Crystal record: HfSn3S6Te2 (P3m1)

HfSn3S6Te2 was derived from TiSn3S6Te2 (P3m1; itself made from SnS2 by substitution) by replacing Ti by Hf.

Method
The geometry is from r2SCAN+D3(BJ) (VASP, 500 eV cutoff) under symmetry constraints. Single-point runs followed with the hybrid HSE06+D3(BJ) (VASP). Values from rev-vdW-DF2 (VASP) follow a separate relaxation.

Computing times, on virtual CPUs of a shared AMD EPYC server
Method | k-points | One run
r2SCAN+D3(BJ) (VASP) | 10×10×2 | not given
r2SCAN+D3(BJ) (GPAW) | 10×10×2 | 29 min on 8 CPUs
rev-vdW-DF2 (VASP) | 10×10×2 | not given
r2SCAN-L (VASP) | 10×10×2 | not given
rSCAN (VASP) | 10×10×2 | not given
HSE06+D3(BJ) (VASP) | 10×10×2 | not given
One run is the wall time to compute the 12-atom cell from scratch, at fixed geometry with those k-points, plus any analysis of its bands, orbitals and charges, which differs between methods. HSE06+D3(BJ) (VASP) takes its exact exchange from every second k-point along each axis.

The formation energy's elemental references include the S8 molecule. HSE06+D3(BJ) tends to make a metal's bands too wide and its moments too large, so a GGA is often nearer to measurement. The density of states is a broadened average over interpolated bands, and can be 20% or more from the value at the Fermi level itself.

Structure
data_HfSn3S6Te2
_symmetry_space_group_name_H-M 'P3m1'
_symmetry_Int_Tables_number 156
_cell_length_a 3.739
_cell_length_b 3.739
_cell_length_c 24.642
_cell_angle_alpha 90
_cell_angle_beta 90
_cell_angle_gamma 120
loop_
_atom_site_label
_atom_site_fract_x
_atom_site_fract_y
_atom_site_fract_z
S1 0.6667 0.3333 0.3847
S2 0.3333 0.6667 0.1244
S3 0.6667 0.3333 0.8603
S4 0.3333 0.6667 0.6231
S5 0 0 0.5067
S6 0 0 0.7436
Hf1 0.3333 0.6667 0.332
Sn1 0.6667 0.3333 0.0657
Sn2 0.3333 0.6667 0.8016
Sn3 0.6667 0.3333 0.565
Te1 0 0 0.9879
Te2 0 0 0.255

Properties
Method | Formation energy (eV/atom) | Volume per atom (Å³) | Density of states within 0.4 eV of E_F (states/eV per atom)
r2SCAN+D3(BJ) | −0.701 | 24.86 | 0.18
HSE06+D3(BJ) | n/a | n/a | 0.12
rev-vdW-DF2 | −0.622 | 24.80 | 0.25

It has no band gap in r2SCAN+D3(BJ), and the states at the Fermi level are mainly Te p, S p and Sn s. It has none in HSE06+D3(BJ) either.